Relaxed structures: Mo4STe7

The amount of Cl in Mo4STe7 was varied, by putting it in place of one Te atom (site 1 of 7) in cells of 36 and 12 atoms. In each cell the atoms and the lattice relaxed.

Mo4STe7 (P3m1), relaxed in r2SCAN+rVV10 (VASP):
{"group": "P3m1", "cell": {"a": 3.496, "c": 27.975}, "sites": [["Mo", "1a", 0, 0, 0.1177], ["Mo", "1a", 0, 0, 0.6286], ["Mo", "1c", "2/3", "1/3", 0.3731], ["Mo", "1c", "2/3", "1/3", 0.8856], ["S", "1a", 0, 0, 0.9366], ["Te", "1a", 0, 0, 0.3082], ["Te", "1a", 0, 0, 0.438], ["Te", "1a", 0, 0, 0.8199], ["Te", "1c", "2/3", "1/3", 0.0527], ["Te", "1c", "2/3", "1/3", 0.1825], ["Te", "1c", "2/3", "1/3", 0.5636], ["Te", "1c", "2/3", "1/3", 0.6934]]}

Mo4STe7 (P3m1), relaxed in LDA (CP2K):
{"group": "P3m1", "cell": {"a": 3.465, "c": 27.304}, "sites": [["Mo", "1a", 0, 0, 0.1165], ["Mo", "1a", 0, 0, 0.6292], ["Mo", "1c", "2/3", "1/3", 0.3728], ["Mo", "1c", "2/3", "1/3", 0.8871], ["S", "1a", 0, 0, 0.9385], ["Te", "1a", 0, 0, 0.3063], ["Te", "1a", 0, 0, 0.4391], ["Te", "1a", 0, 0, 0.8196], ["Te", "1c", "2/3", "1/3", 0.0501], ["Te", "1c", "2/3", "1/3", 0.1828], ["Te", "1c", "2/3", "1/3", 0.5626], ["Te", "1c", "2/3", "1/3", 0.6955]]}

Cl substituting for Te (site 1 of 7) in Mo4STe7 (P3m1), 4.76% Cl, spin-polarized, relaxed in rev-vdW-DF2 (VASP):
{"group": "P31m", "cell": {"a": 6.018, "c": 27.571}, "sites": [["Cl", "1a", 0, 0, 0.6839], ["Mo", "1a", 0, 0, 0.3723], ["Mo", "1a", 0, 0, 0.8812], ["Mo", "2b", "1/3", "2/3", 0.3722], ["Mo", "2b", "1/3", "2/3", 0.8807], ["Mo", "3c", 0, 0.3284, 0.629], ["Mo", "3c", 0, 0.3334, 0.1139], ["S", "1a", 0, 0, 0.0618], ["S", "2b", "1/3", "2/3", 0.0619], ["Te", "1a", 0, 0, 0.1815], ["Te", "1a", 0, 0, 0.5601], ["Te", "2b", "1/3", "2/3", 0.1815], ["Te", "2b", "1/3", "2/3", 0.5628], ["Te", "2b", "1/3", "2/3", 0.6958], ["Te", "3c", 0, 0.3317, 0.8144], ["Te", "3c", 0, 0.3333, 0.3056], ["Te", "3c", 0, 0.3336, 0.439], ["Te", "3c", 0, 0.334, 0.9478]]}

Cl substituting for Te (site 1 of 7) in Mo4STe7 (P3m1), 4.76% Cl, spin-polarized, relaxed in LDA (CP2K):
{"group": "P31m", "cell": {"a": 5.981, "c": 27.177}, "sites": [["Cl", "1a", 0, 0, 0.6841], ["Mo", "1a", 0, 0, 0.372], ["Mo", "1a", 0, 0, 0.8826], ["Mo", "2b", "1/3", "2/3", 0.3719], ["Mo", "2b", "1/3", "2/3", 0.8821], ["Mo", "3c", 0, 0.3252, 0.6297], ["Mo", "3c", 0, 0.3334, 0.112], ["S", "1a", 0, 0, 0.0606], ["S", "2b", "1/3", "2/3", 0.0606], ["Te", "1a", 0, 0, 0.1801], ["Te", "1a", 0, 0, 0.5599], ["Te", "2b", "1/3", "2/3", 0.1801], ["Te", "2b", "1/3", "2/3", 0.5636], ["Te", "2b", "1/3", "2/3", 0.6965], ["Te", "3c", 0, 0.3319, 0.8155], ["Te", "3c", 0, 0.3332, 0.305], ["Te", "3c", 0, 0.3337, 0.4389], ["Te", "3c", 0, 0.3339, 0.9493]]}

Cl substituting for Te (site 1 of 7) in Mo4STe7 (P3m1), 14.3% Cl, relaxed in rev-vdW-DF2 (VASP):
12
Lattice="1.7216 2.982 0 -3.4433 0 0 0 0 27.5502" pbc="T T T"
Te -1.722 0.994 1.493
Mo 0 1.988 3.345
Te -1.722 0.994 5.192
Cl 0 1.988 8.467
Mo -1.722 0.994 10.162
Te 0 1.988 11.984
Te -1.722 0.994 15.417
Mo 0 1.988 17.271
Te -1.722 0.994 19.121
Te 0 1.988 22.55
Mo -1.722 0.994 24.424
S 0 1.988 25.874

Cl substituting for Te (site 1 of 7) in Mo4STe7 (P3m1), 14.3% Cl, relaxed in r2SCAN+rVV10 (VASP):
12
Lattice="1.7264 2.9902 0 -3.4528 0 0 0 0 27.7984" pbc="T T T"
Te -1.726 0.997 1.553
Mo 0 1.993 3.387
Te -1.726 0.997 5.217
Cl 0 1.993 8.544
Mo -1.726 0.997 10.24
Te 0 1.993 12.036
Te -1.726 0.997 15.587
Mo 0 1.993 17.421
Te -1.726 0.997 19.253
Te 0 1.993 22.801
Mo -1.726 0.997 24.655
S 0 1.993 26.095

Cl substituting for Te (site 1 of 7) in Mo4STe7 (P3m1), 14.3% Cl, relaxed in LDA (CP2K):
12
Lattice="1.7093 2.9606 0 -3.4186 0 0 0 0 27.0666" pbc="T T T"
Te -1.709 0.987 1.459
Mo 0 1.974 3.291
Te -1.709 0.987 5.121
Cl 0 1.974 8.276
Mo -1.709 0.987 9.927
Te 0 1.974 11.734
Te -1.709 0.987 15.125
Mo 0 1.974 16.961
Te -1.709 0.987 18.792
Te 0 1.974 22.188
Mo -1.709 0.987 24.052
S 0 1.974 25.475
